Relaxed structures: LaFeGe3

Biaxial strain was applied to LaFeGe3 in the (001) plane. Positive strain is tensile. The atoms and the rest of the lattice relaxed, so that the only stress is the imposed one.

LaFeGe3 (I4mm), relaxed in optB88-vdW (VASP):
{"group": "I4mm", "cell": {"a": 4.387, "c": 10.058}, "sites": [["Fe", "2a", 0, 0, 0.6654], ["Ge", "2a", 0, 0, 0.4396], ["Ge", "4b", 0, 0.5, 0.2539], ["La", "2a", 0, 0, 0.9976]]}

LaFeGe3 (I4mm), relaxed in r2SCAN+SOC (our DFT code):
{"group": "I4mm", "cell": {"a": 4.34, "c": 9.964}, "sites": [["Fe", "2a", 0, 0, 0.6649], ["Ge", "2a", 0, 0, 0.4381], ["Ge", "4b", 0, 0.5, 0.2549], ["La", "2a", 0, 0, 0.9976]]}

LaFeGe3 (I4mm), relaxed in MS0 (VASP):
{"group": "I4mm", "cell": {"a": 4.3, "c": 9.868}, "sites": [["Fe", "2a", 0, 0, 0.6652], ["Ge", "2a", 0, 0, 0.4382], ["Ge", "4b", 0, 0.5, 0.2544], ["La", "2a", 0, 0, 0.9983]]}

LaFeGe3 (I4mm), relaxed in HSE06 (our DFT code):
{"group": "I4mm", "cell": {"a": 4.316, "c": 9.936}, "sites": [["Fe", "2a", 0, 0, 0.6659], ["Ge", "2a", 0, 0, 0.4405], ["Ge", "4b", 0, 0.5, 0.2537], ["La", "2a", 0, 0, 0.9968]]}

LaFeGe3 (I4mm), -0.75% biaxial strain in the (001) plane, relaxed in r2SCAN (our DFT code):
{"group": "I4mm", "cell": {"a": 4.307, "c": 10.022}, "sites": [["Fe", "2a", 0, 0, 0.6643], ["Ge", "2a", 0, 0, 0.4387], ["Ge", "4b", 0, 0.5, 0.255], ["La", "2a", 0, 0, 0.9974]]}

LaFeGe3 (I4mm), -0.75% biaxial strain in the (001) plane, relaxed in PBEsol (our DFT code):
{"group": "I4mm", "cell": {"a": 4.269, "c": 9.936}, "sites": [["Fe", "2a", 0, 0, 0.6637], ["Ge", "2a", 0, 0, 0.4371], ["Ge", "4b", 0, 0.5, 0.2554], ["La", "2a", 0, 0, 0.9989]]}

LaFeGe3 (I4mm), -0.75% biaxial strain in the (001) plane, relaxed in r2SCAN+SOC (our DFT code):
{"group": "I4mm", "cell": {"a": 4.308, "c": 10.022}, "sites": [["Fe", "2a", 0, 0, 0.6643], ["Ge", "2a", 0, 0, 0.4386], ["Ge", "4b", 0, 0.5, 0.255], ["La", "2a", 0, 0, 0.9975]]}

LaFeGe3 (I4mm), -0.75% biaxial strain in the (001) plane, relaxed in HSE06 (our DFT code):
{"group": "I4mm", "cell": {"a": 4.283, "c": 9.999}, "sites": [["Fe", "2a", 0, 0, 0.6654], ["Ge", "2a", 0, 0, 0.4412], ["Ge", "4b", 0, 0.5, 0.2538], ["La", "2a", 0, 0, 0.9964]]}

LaFeGe3 (I4mm), -1.5% biaxial strain in the (001) plane, relaxed in r2SCAN (our DFT code):
{"group": "I4mm", "cell": {"a": 4.275, "c": 10.079}, "sites": [["Fe", "2a", 0, 0, 0.6637], ["Ge", "2a", 0, 0, 0.4391], ["Ge", "4b", 0, 0.5, 0.2552], ["La", "2a", 0, 0, 0.9973]]}

LaFeGe3 (I4mm), -1.5% biaxial strain in the (001) plane, relaxed in PBEsol (our DFT code):
{"group": "I4mm", "cell": {"a": 4.237, "c": 9.994}, "sites": [["Fe", "2a", 0, 0, 0.663], ["Ge", "2a", 0, 0, 0.4375], ["Ge", "4b", 0, 0.5, 0.2556], ["La", "2a", 0, 0, 0.9988]]}

LaFeGe3 (I4mm), -1.5% biaxial strain in the (001) plane, relaxed in r2SCAN+SOC (our DFT code):
{"group": "I4mm", "cell": {"a": 4.275, "c": 10.079}, "sites": [["Fe", "2a", 0, 0, 0.6637], ["Ge", "2a", 0, 0, 0.4391], ["Ge", "4b", 0, 0.5, 0.2552], ["La", "2a", 0, 0, 0.9973]]}

LaFeGe3 (I4mm), -1.5% biaxial strain in the (001) plane, relaxed in HSE06 (our DFT code):
{"group": "I4mm", "cell": {"a": 4.251, "c": 10.057}, "sites": [["Fe", "2a", 0, 0, 0.6648], ["Ge", "2a", 0, 0, 0.4416], ["Ge", "4b", 0, 0.5, 0.254], ["La", "2a", 0, 0, 0.9962]]}

LaFeGe3 (I4mm), -2.25% biaxial strain in the (001) plane, relaxed in r2SCAN (our DFT code):
{"group": "I4mm", "cell": {"a": 4.242, "c": 10.136}, "sites": [["Fe", "2a", 0, 0, 0.6631], ["Ge", "2a", 0, 0, 0.4395], ["Ge", "4b", 0, 0.5, 0.2553], ["La", "2a", 0, 0, 0.9972]]}

LaFeGe3 (I4mm), -2.25% biaxial strain in the (001) plane, relaxed in PBEsol (our DFT code):
{"group": "I4mm", "cell": {"a": 4.205, "c": 10.052}, "sites": [["Fe", "2a", 0, 0, 0.6622], ["Ge", "2a", 0, 0, 0.4378], ["Ge", "4b", 0, 0.5, 0.2559], ["La", "2a", 0, 0, 0.9988]]}

LaFeGe3 (I4mm), -2.25% biaxial strain in the (001) plane, relaxed in optB88-vdW (VASP):
{"group": "I4mm", "cell": {"a": 4.288, "c": 10.241}, "sites": [["Fe", "2a", 0, 0, 0.6633], ["Ge", "2a", 0, 0, 0.441], ["Ge", "4b", 0, 0.5, 0.2544], ["La", "2a", 0, 0, 0.9973]]}

LaFeGe3 (I4mm), -2.25% biaxial strain in the (001) plane, relaxed in r2SCAN+SOC (our DFT code):
{"group": "I4mm", "cell": {"a": 4.242, "c": 10.136}, "sites": [["Fe", "2a", 0, 0, 0.6631], ["Ge", "2a", 0, 0, 0.4395], ["Ge", "4b", 0, 0.5, 0.2553], ["La", "2a", 0, 0, 0.9972]]}

LaFeGe3 (I4mm), -2.25% biaxial strain in the (001) plane, relaxed in MS0 (VASP):
{"group": "I4mm", "cell": {"a": 4.203, "c": 10.033}, "sites": [["Fe", "2a", 0, 0, 0.6626], ["Ge", "2a", 0, 0, 0.4385], ["Ge", "4b", 0, 0.5, 0.2557], ["La", "2a", 0, 0, 0.9979]]}

LaFeGe3 (I4mm), -2.25% biaxial strain in the (001) plane, relaxed in HSE06 (our DFT code):
{"group": "I4mm", "cell": {"a": 4.219, "c": 10.112}, "sites": [["Fe", "2a", 0, 0, 0.6641], ["Ge", "2a", 0, 0, 0.4419], ["Ge", "4b", 0, 0.5, 0.2542], ["La", "2a", 0, 0, 0.9961]]}

LaFeGe3 (I4mm), -2.25% biaxial strain in the (001) plane, other dimensions held, relaxed in r2SCAN (our DFT code):
{"group": "I4mm", "cell": {"a": 4.242, "c": 9.964}, "sites": [["Fe", "2a", 0, 0, 0.663], ["Ge", "2a", 0, 0, 0.4373], ["Ge", "4b", 0, 0.5, 0.2558], ["La", "2a", 0, 0, 0.9987]]}

LaFeGe3 (I4mm), -2.25% biaxial strain in the (001) plane, other dimensions held, relaxed in PBEsol (our DFT code):
{"group": "I4mm", "cell": {"a": 4.205, "c": 9.877}, "sites": [["Fe", "2a", 0, 0, 0.6623], ["Ge", "2a", 0, 0, 0.4358], ["Ge", "4b", 0, 0.5, 0.2561], ["La", "2a", 0, 0, 0.0001]]}

LaFeGe3 (I4mm), -2.25% biaxial strain in the (001) plane, other dimensions held, relaxed in r2SCAN+SOC (our DFT code):
{"group": "I4mm", "cell": {"a": 4.242, "c": 9.964}, "sites": [["Fe", "2a", 0, 0, 0.663], ["Ge", "2a", 0, 0, 0.4372], ["Ge", "4b", 0, 0.5, 0.2558], ["La", "2a", 0, 0, 0.9988]]}

LaFeGe3 (I4mm), -2.25% biaxial strain in the (001) plane, other dimensions held, relaxed in HSE06 (our DFT code):
{"group": "I4mm", "cell": {"a": 4.219, "c": 9.935}, "sites": [["Fe", "2a", 0, 0, 0.6639], ["Ge", "2a", 0, 0, 0.4395], ["Ge", "4b", 0, 0.5, 0.2546], ["La", "2a", 0, 0, 0.9978]]}
